Relaxed structures: HfO2

Films of HfO2 with (001) faces were cut to different thicknesses. Each has the bulk's composition, and bare surfaces. The in-plane lattice was held at the bulk's, and all atoms relaxed.

The (001) surface of HfO2 (P42/mnm), 6.4 Å film, relaxed in PBEsol (VASP):
12
Lattice="4.8107 0 0 0 4.8107 0 0 0 17.7973" pbc="T T F"
O 3.774 1.037 6.432
O 1.037 3.774 6.432
Hf 2.405 2.405 6.885
Hf 0 0 7.735
O 1.43 1.43 8.215
O 3.381 3.381 8.215
O 3.836 0.975 9.582
O 0.975 3.836 9.582
Hf 2.405 2.405 10.062
Hf 0 0 10.913
O 1.369 1.369 11.366
O 3.442 3.442 11.366

The (001) surface of HfO2 (P42/mnm), 8.0 Å film, relaxed in PBEsol (VASP):
15
Lattice="4.8107 0 0 0 4.8107 0 0 0 19.3964" pbc="T T F"
O 3.802 1.009 6.521
O 1.009 3.802 6.521
Hf 2.405 2.405 6.694
Hf 0 0 7.961
O 1.47 1.47 8.107
O 3.34 3.34 8.107
O 3.873 0.938 9.698
Hf 2.405 2.405 9.698
O 0.938 3.873 9.698
O 1.47 1.47 11.29
O 3.34 3.34 11.29
Hf 0 0 11.436
Hf 2.405 2.405 12.702
O 3.802 1.009 12.875
O 1.009 3.802 12.875

The (001) surface of HfO2 (P42/mnm), 9.6 Å film, relaxed in PBEsol (VASP):
18
Lattice="4.8107 0 0 0 4.8107 0 0 0 20.9955" pbc="T T F"
O 3.788 1.023 6.46
O 1.023 3.788 6.46
Hf 2.405 2.405 6.81
Hf 0 0 7.814
O 1.451 1.451 8.177
O 3.36 3.36 8.177
O 3.857 0.954 9.619
O 0.954 3.857 9.619
Hf 2.405 2.405 9.911
Hf 0 0 11.085
O 1.452 1.452 11.376
O 3.359 3.359 11.376
O 3.856 0.955 12.818
O 0.955 3.856 12.818
Hf 2.405 2.405 13.181
Hf 0 0 14.185
O 1.383 1.383 14.536
O 3.428 3.428 14.536

The (001) surface of HfO2 (P42/mnm), 11.2 Å film, relaxed in PBEsol (VASP):
21
Lattice="4.8107 0 0 0 4.8107 0 0 0 22.5946" pbc="T T F"
O 3.799 1.011 6.497
O 1.011 3.799 6.497
Hf 2.405 2.405 6.727
Hf 0 0 7.906
O 1.465 1.465 8.123
O 3.346 3.346 8.123
O 3.872 0.939 9.676
O 0.939 3.872 9.676
Hf 2.405 2.405 9.762
Hf 0 0 11.297
O 1.466 1.466 11.297
O 3.344 3.344 11.297
Hf 2.405 2.405 12.833
O 3.872 0.939 12.919
O 0.939 3.872 12.919
O 1.465 1.465 14.471
O 3.346 3.346 14.471
Hf 0 0 14.689
Hf 2.405 2.405 15.867
O 3.799 1.011 16.098
O 1.011 3.799 16.098
